Trigonal In4Te2SeS from first principles

The starting structure is that of InSe (R3m), with 1/2 of the Se replaced by Te and 1/4 of the Se replaced by S in one ordered arrangement.

We optimised the atoms and lattice with plane-wave HSE06+D3 in VASP, keeping the symmetry. For comparison we relaxed it with r2SCAN+D3(BJ) (our DFT code) and the machine-learned potential PET-OMat-S+D3(BJ).

Computing times, on virtual CPUs of a shared AMD EPYC server
Method | k-points | One run
HSE06+D3 (VASP) | 4×4×4 | not given
r2SCAN+D3(BJ) (our DFT code) | 7×7×7 | 2.3 min on 1 CPU
r2SCAN+D4 (our DFT code) | 7×7×7 | 78 s on 1 CPU
B3PW91 (VASP) | 4×4×4 | not given
PET-OMat-S+D3(BJ) | n/a | under 1 s on 1 CPU
One run is the wall time to compute the 8-atom cell from scratch, at fixed geometry with those k-points, plus any analysis of its bands, orbitals and charges, which differs between methods. Semilocal runs correct the energies, forces and stresses of HSE06+D3 (VASP) for a coarse k-mesh, and a single run's time leaves them out.

Spin-orbit coupling is left out of the properties listed below, though the crystal holds Te. The formation energy's elemental references include the S8 molecule. HSE06+D3 (VASP): In tests on layered crystals, this functional mostly had a layer's own lattice within 1%, but put the layers 2 to 3% too far apart. The HSE06+D3 k-mesh is coarse, which can put its gap about 0.05 eV off.

Method | Band gap (eV) | Formation energy (eV/atom) | Volume per atom (Å³) | Bulk modulus (GPa)
HSE06+D3 | 0.99 | n/a | 32.16 | n/a
r2SCAN+D3(BJ) | 0.61 | −0.549 | 31.70 | n/a
PET-OMat-S+D3(BJ) | n/a | −0.384 | 31.33 | 27

In HSE06+D3 the gap is direct; the valence edge is mainly Te p, S p and Se p. Local-orbital LDA in the program CP2K disagrees on the band gap, giving 0.00 eV. vdW-DF3-opt1 typically makes a semiconductor's gap 1.2 eV too narrow. VdW-DF3-opt1 in the program Quantum ESPRESSO disagrees on the band gap, giving 0.02 eV.

At 0 K, rVV10 in our DFT code finds no imaginary vibration at the zone centre.

The crystal is trigonal (R3m). Its primitive cell in extended XYZ format, in Å:
8
Lattice="-2.0713 -3.5876 0 4.1426 0 0 0 2.3917 17.3137" pbc="T T T"
S 2.071 -1.196 1.233
Se 0 0 4.367
In 2.071 -1.196 14.77
In 0 0 0.247
In 0 -2.392 5.547
In 0 -2.392 8.332
Te 2.071 1.196 13.313
Te 0 0 9.791